Relaxed structures: SrSnS3

Hydrostatic pressure was applied to SrSnS3. The atoms and the lattice relaxed at each pressure.

SrSnS3 (R3m), at 1.5 GPa, relaxed in rev-vdW-DF2 (VASP):
{"group": "R3m", "cell": {"a": 4.022, "c": 25.145}, "sites": [["S", "3a", 0, 0, 0.2104], ["S", "3a", 0, 0, 0.8005], ["S", "3a", 0, 0, 0.9917], ["Sn", "3a", 0, 0, 0.5929], ["Sr", "3a", 0, 0, 0.4045]]}

SrSnS3 (R3m), at 3 GPa, relaxed in rev-vdW-DF2 (VASP):
{"group": "R3m", "cell": {"a": 3.991, "c": 24.939}, "sites": [["S", "3a", 0, 0, 0.0081], ["S", "3a", 0, 0, 0.199], ["S", "3a", 0, 0, 0.79], ["Sn", "3a", 0, 0, 0.4072], ["Sr", "3a", 0, 0, 0.5957]]}

SrSnS3 (R3m), at 4.5 GPa, relaxed in rev-vdW-DF2 (VASP):
{"group": "R3m", "cell": {"a": 3.963, "c": 24.764}, "sites": [["S", "3a", 0, 0, 0.2097], ["S", "3a", 0, 0, 0.8013], ["S", "3a", 0, 0, 0.992], ["Sn", "3a", 0, 0, 0.5928], ["Sr", "3a", 0, 0, 0.4042]]}

SrSnS3 (R3m), at 6 GPa, relaxed in rev-vdW-DF2 (VASP):
{"group": "R3m", "cell": {"a": 3.937, "c": 24.612}, "sites": [["S", "3a", 0, 0, 0.2095], ["S", "3a", 0, 0, 0.8016], ["S", "3a", 0, 0, 0.9921], ["Sn", "3a", 0, 0, 0.5928], ["Sr", "3a", 0, 0, 0.4041]]}
